Hf8AlGaGe2B4 (Imm2)

This crystal was modelled from Hf4GaGeC2 (P-6m2) by replacing C by B, then replacing 50% of the Ga by Al in an ordered pattern.

Method
We optimised the atoms and lattice with plane-wave r2SCAN in our DFT code, keeping the symmetry. For comparison we relaxed it with PBEsol (our DFT code) and the machine-learned potential PET-OMat-S.

Computing times, on virtual CPUs of a shared AMD EPYC server
Method | k-points | One run
r2SCAN (our DFT code) | 9×9×9 | 4.8 min on 8 CPUs
r2SCAN (VASP) | 9×9×9 | not given
PBEsol (our DFT code) | 9×9×9 | 4.2 min on 2 CPUs
r2SCAN (our DFT code, second run) | 9×9×9 | 2.7 min on 4 CPUs
PET-OMat-S | n/a | under 1 s on 1 CPU
One run is the wall time to compute the 16-atom cell from scratch, at fixed geometry with those k-points, plus any analysis of its bands, orbitals and charges, which differs between methods.

The density of states is a broadened average over interpolated bands, and can be 20% or more from the value at the Fermi level itself. The k-mesh alone can make changes of about 3% in the density of states, so its trend here is hardly resolved.

Structure
The crystal is orthorhombic (Imm2). Its primitive cell in POSCAR format:
Hf8AlGaGe2B4
1.0
-3.3969 0 0
0 5.8636 0
1.6984 -2.9318 -13.9435
B Al Ga Ge Hf
4 1 1 2 8
Direct
0.3728 0.0434 0.7456
0.871 0.5367 0.742
0.129 0.7947 0.258
0.6272 0.2979 0.2544
0 0.9359 0
0.5 0.5406 0
0.7498 0.0857 0.4996
0.2502 0.5861 0.5004
0.8257 0.8289 0.6514
0.3253 0.3259 0.6507
0.6747 0.6752 0.3493
0.1743 0.1775 0.3486
0.9201 0.2563 0.8402
0.4168 0.7496 0.8336
0.5832 0.916 0.1664
0.0799 0.4162 0.1598

Properties
Property | r2SCAN | PBEsol | PET-OMat-S
Formation energy (eV/atom) | −0.549 | −0.516 | −0.514
Volume per atom (Å³) | 17.36 | 16.97 | 17.47
Bulk modulus (GPa) | n/a | n/a | 114
Density of states within 0.4 eV of E_F (states/eV per atom) | 0.45 | 0.58 | n/a

It has no band gap in r2SCAN, and the states at the Fermi level are mainly Hf d.

Stability
At 0 K, PET-OMat-S finds it unstable, with imaginary vibration in a supercell of 32 atoms (down to 30i cm⁻¹).